Relaxed structures: Sc2HfN

Biaxial strain was applied to Sc2HfN in the (001) plane. Positive strain is tensile. Indices refer to the conventional cell of the ordered crystal (Immm). The atoms and the rest of the lattice relaxed, so that the only stress is the imposed one.

Sc2HfN (Immm), -2.4% biaxial strain in the (001) plane, relaxed in r2SCAN:
{"group": "Immm", "cell": {"a": 3.224, "b": 4.273, "c": 10.174}, "sites": [["Hf", "2a", 0, 0, 0], ["N", "2d", 0, 0.5, 0], ["Sc", "4i", 0, 0, 0.3481]]}

Sc2HfN (Immm), -2.4% biaxial strain in the (001) plane, relaxed in PBEsol:
{"group": "Immm", "cell": {"a": 3.167, "b": 4.26, "c": 10.06}, "sites": [["Hf", "2a", 0, 0, 0], ["N", "2d", 0, 0.5, 0], ["Sc", "4i", 0, 0, 0.347]]}

Sc2HfN (Immm), -2.4% biaxial strain in the (001) plane, relaxed in HSE06:
{"group": "Immm", "cell": {"a": 3.231, "b": 4.276, "c": 10.165}, "sites": [["Hf", "2a", 0, 0, 0], ["N", "2d", 0, 0.5, 0], ["Sc", "4i", 0, 0, 0.3489]]}

Sc2HfN (Immm), -1.2% biaxial strain in the (001) plane, relaxed in r2SCAN:
{"group": "Immm", "cell": {"a": 3.264, "b": 4.326, "c": 10.096}, "sites": [["Hf", "2a", 0, 0, 0], ["N", "2d", 0, 0.5, 0], ["Sc", "4i", 0, 0, 0.3483]]}

Sc2HfN (Immm), -1.2% biaxial strain in the (001) plane, relaxed in PBEsol:
{"group": "Immm", "cell": {"a": 3.206, "b": 4.312, "c": 9.981}, "sites": [["Hf", "2a", 0, 0, 0], ["N", "2d", 0, 0.5, 0], ["Sc", "4i", 0, 0, 0.3471]]}

Sc2HfN (Immm), -1.2% biaxial strain in the (001) plane, relaxed in HSE06:
{"group": "Immm", "cell": {"a": 3.271, "b": 4.329, "c": 10.089}, "sites": [["Hf", "2a", 0, 0, 0], ["N", "2d", 0, 0.5, 0], ["Sc", "4i", 0, 0, 0.3489]]}

Sc2HfN (Immm), +1.2% biaxial strain in the (001) plane, relaxed in r2SCAN:
{"group": "Immm", "cell": {"a": 3.343, "b": 4.431, "c": 9.955}, "sites": [["Hf", "2a", 0, 0, 0], ["N", "2d", 0, 0.5, 0], ["Sc", "4i", 0, 0, 0.3487]]}

Sc2HfN (Immm), +1.2% biaxial strain in the (001) plane, relaxed in PBEsol:
{"group": "Immm", "cell": {"a": 3.284, "b": 4.417, "c": 9.836}, "sites": [["Hf", "2a", 0, 0, 0], ["N", "2d", 0, 0.5, 0], ["Sc", "4i", 0, 0, 0.3475]]}

Sc2HfN (Immm), +1.2% biaxial strain in the (001) plane, relaxed in HSE06:
{"group": "Immm", "cell": {"a": 3.35, "b": 4.434, "c": 9.954}, "sites": [["Hf", "2a", 0, 0, 0], ["N", "2d", 0, 0.5, 0], ["Sc", "4i", 0, 0, 0.3491]]}

Sc2HfN (Immm), +2.4% biaxial strain in the (001) plane, relaxed in r2SCAN:
{"group": "Immm", "cell": {"a": 3.383, "b": 4.484, "c": 9.89}, "sites": [["Hf", "2a", 0, 0, 0], ["N", "2d", 0, 0.5, 0], ["Sc", "4i", 0, 0, 0.3489]]}

Sc2HfN (Immm), +2.4% biaxial strain in the (001) plane, relaxed in PBEsol:
{"group": "Immm", "cell": {"a": 3.323, "b": 4.469, "c": 9.77}, "sites": [["Hf", "2a", 0, 0, 0], ["N", "2d", 0, 0.5, 0], ["Sc", "4i", 0, 0, 0.3478]]}

Sc2HfN (Immm), +2.4% biaxial strain in the (001) plane, relaxed in HSE06:
{"group": "Immm", "cell": {"a": 3.39, "b": 4.487, "c": 9.892}, "sites": [["Hf", "2a", 0, 0, 0], ["N", "2d", 0, 0.5, 0], ["Sc", "4i", 0, 0, 0.3492]]}

Sc2HfN (Immm), +2.4% biaxial strain in the (001) plane, other dimensions held, relaxed in r2SCAN:
{"group": "Immm", "cell": {"a": 3.383, "b": 4.484, "c": 10.023}, "sites": [["Hf", "2a", 0, 0, 0], ["N", "2d", 0, 0.5, 0], ["Sc", "4i", 0, 0, 0.3499]]}

Sc2HfN (Immm), +2.4% biaxial strain in the (001) plane, other dimensions held, relaxed in PBEsol:
{"group": "Immm", "cell": {"a": 3.323, "b": 4.469, "c": 9.906}, "sites": [["Hf", "2a", 0, 0, 0], ["N", "2d", 0, 0.5, 0], ["Sc", "4i", 0, 0, 0.3489]]}

Sc2HfN (Immm), +2.4% biaxial strain in the (001) plane, other dimensions held, relaxed in HSE06:
{"group": "Immm", "cell": {"a": 3.39, "b": 4.487, "c": 10.019}, "sites": [["Hf", "2a", 0, 0, 0], ["N", "2d", 0, 0.5, 0], ["Sc", "4i", 0, 0, 0.3502]]}
